Computed properties of Ni3Sn3Si (Cm)

This crystal was derived from Ni3Sn4 (C2/m) by replacing 25% of the Sn by Si in an ordered pattern.

How was it computed?
Structure relaxed by r2SCAN in the program VASP. Relaxed separately: PBEsol (VASP) and the machine-learned potential PET-OMat-S.

Computing times, on virtual CPUs of a shared Intel Xeon server
Method | k-points | One run
r2SCAN (VASP) | 10×10×8 | not given
r2SCAN (GPAW) | 10×10×8 | 18 min on 8 CPUs
PBEsol (VASP) | 10×10×8 | not given
r2SCAN+rVV10 (VASP) | 10×10×8 | not given
PET-OMat-S | n/a | under 1 s on 1 CPU
One run is the wall time to compute the 7-atom cell from scratch, at fixed geometry with those k-points, plus any analysis of its bands, orbitals and charges, which differs between methods.

The properties listed below are for a state with no moment on Ni. The density of states is a broadened average over interpolated bands, and can be 20% or more from the value at the Fermi level itself.

Where are the atoms?
The crystal is monoclinic (Cm). Its primitive cell in extended XYZ format, in Å:
7
Lattice="5.9833 -1.9418 -0.0544 5.9833 1.9418 -0.0544 -1.3659 0 4.9535" pbc="T T T"
Ni 0.017 0 0.141
Ni 8.464 0 3.173
Ni 1.987 0 1.625
Si 6.509 0 1.494
Sn 4.298 0 3.314
Sn 9.637 0 0.835
Sn 0.89 0 3.952

What does the calculation predict?
Method | Formation energy (eV/atom) | Volume per atom (Å³) | Bulk modulus (GPa) | Density of states at E_F (states/eV per atom)
r2SCAN | −0.164 | 16.40 | n/a | 0.37
PBEsol | −0.290 | 16.16 | n/a | 0.38
PET-OMat-S | −0.214 | 16.80 | 105 | n/a

It has no band gap in r2SCAN.

What is known of its stability?
At 0 K, PET-OMat-S finds no imaginary vibration in a supercell of 56 atoms.